Relaxed structures: Pt5AlSn

One point defect at a time was put into Pt5AlSn: Pt-on-Sn antisite; Sn-on-Pt antisite (12-fold site); H interstitial. The perfect cell has 28 atoms. Its lattice was held, and the atoms relaxed.

A neutral Pt-on-Sn antisite in Pt5AlSn (P4/mmm), 28-atom cell, relaxed in r2SCAN:
{"group": "I4/mmm", "cell": {"a": 8.007, "c": 14.212}, "sites": [["Al", "8f", 0.25, 0.25, 0.25], ["Pt", "2b", 0, 0, 0.5], ["Pt", "8h", 0.2493, 0.2493, 0], ["Pt", "16n", 0, 0.2437, 0.3571], ["Pt", "16n", 0, 0.2529, 0.1443], ["Sn", "2a", 0, 0, 0], ["Sn", "4c", 0, 0.5, 0]]}

A neutral Pt-on-Sn antisite in Pt5AlSn (P4/mmm), 28-atom cell, relaxed in PBEsol:
{"group": "I4/mmm", "cell": {"a": 7.973, "c": 14.147}, "sites": [["Al", "8f", 0.25, 0.25, 0.25], ["Pt", "2b", 0, 0, 0.5], ["Pt", "8h", 0.2497, 0.2497, 0.5], ["Pt", "16n", 0, 0.2435, 0.3577], ["Pt", "16n", 0, 0.2528, 0.1436], ["Sn", "2a", 0, 0, 0], ["Sn", "4c", 0, 0.5, 0]]}

A neutral Sn-on-Pt antisite (12-fold site) in Pt5AlSn (P4/mmm), 28-atom cell, relaxed in r2SCAN:
{"group": "I4/mmm", "cell": {"a": 8.007, "c": 14.212}, "sites": [["Al", "4d", 0, 0.5, 0.25], ["Al", "4e", 0, 0, 0.2465], ["Pt", "2b", 0, 0, 0.5], ["Pt", "4c", 0, 0.5, 0], ["Pt", "16n", 0, 0.2495, 0.3522], ["Pt", "16n", 0, 0.2509, 0.1393], ["Sn", "2a", 0, 0, 0], ["Sn", "8h", 0.2356, 0.2356, 0.5]]}

A neutral Sn-on-Pt antisite (12-fold site) in Pt5AlSn (P4/mmm), 28-atom cell, relaxed in PBEsol:
{"group": "I4/mmm", "cell": {"a": 7.973, "c": 14.147}, "sites": [["Al", "4d", 0, 0.5, 0.25], ["Al", "4e", 0, 0, 0.2465], ["Pt", "2b", 0, 0, 0.5], ["Pt", "4c", 0, 0.5, 0], ["Pt", "16n", 0, 0.2494, 0.3526], ["Pt", "16n", 0, 0.2513, 0.1392], ["Sn", "2a", 0, 0, 0], ["Sn", "8h", 0.236, 0.236, 0.5]]}

A neutral H interstitial in Pt5AlSn (P4/mmm), 28-atom cell, relaxed in r2SCAN:
29
Lattice="0 8.0066 0 -8.0066 0 0 4.0033 4.0033 7.1058" pbc="T T T"
Pt -7.938 0.068 0.038
Sn -2.086 1.92 0.011
Sn -6.032 1.974 0.031
Pt -0.185 3.837 0.033
Pt -3.909 4.098 0.046
Sn -6.086 5.92 0.011
Pt -4.17 7.822 0.033
Pt -4.059 1.949 1.981
Pt -6.058 3.948 1.981
Pt -0.045 5.949 1.977
Pt -2.058 7.961 1.977
Pt -0.058 1.947 2.144
Pt -6.059 7.948 2.144
Pt -2.023 3.924 2.183
Pt -4.082 5.984 2.183
H -2.548 5.459 2.721
Al -4.137 3.87 3.59
Al 0.032 4.012 3.598
Al -0.12 7.887 3.575
Al -3.994 8.039 3.598
Pt -2.054 3.939 5.041
Pt -4.068 5.953 5.041
Pt 1.943 7.953 5.012
Pt -0.054 9.949 5.012
Pt 1.95 3.964 5.167
Pt -0.06 5.955 5.181
Pt -2.052 7.947 5.181
Pt -4.042 9.957 5.167
Sn 1.993 10 7.065

A neutral H interstitial in Pt5AlSn (P4/mmm), 28-atom cell, relaxed in PBEsol:
29
Lattice="0 7.9735 0 -7.9735 0 0 3.9867 3.9867 7.0733" pbc="T T T"
Pt -7.916 0.057 0.037
Sn -2.073 1.916 0.012
Sn -6.015 1.959 0.031
Pt -0.177 3.826 0.032
Pt -3.908 4.066 0.043
Sn -6.058 5.9 0.012
Pt -4.148 7.797 0.032
Pt -4.041 1.939 1.965
Pt -6.035 3.932 1.965
Pt -0.05 5.923 1.965
Pt -2.05 7.924 1.965
Pt -0.061 1.939 2.127
Pt -6.034 7.913 2.127
Pt -2.024 3.913 2.165
Pt -4.06 5.95 2.165
H -2.482 5.492 2.716
Al -4.123 3.851 3.574
Al 0.03 3.995 3.579
Al -0.12 7.853 3.56
Al -3.978 8.004 3.579
Pt -2.047 3.923 5.021
Pt -4.05 5.927 5.021
Pt 1.934 7.917 4.995
Pt -0.056 9.908 4.995
Pt 1.94 3.945 5.15
Pt -0.061 5.928 5.162
Pt -2.045 7.913 5.162
Pt -4.028 9.914 5.15
Sn 1.974 9.947 7.037
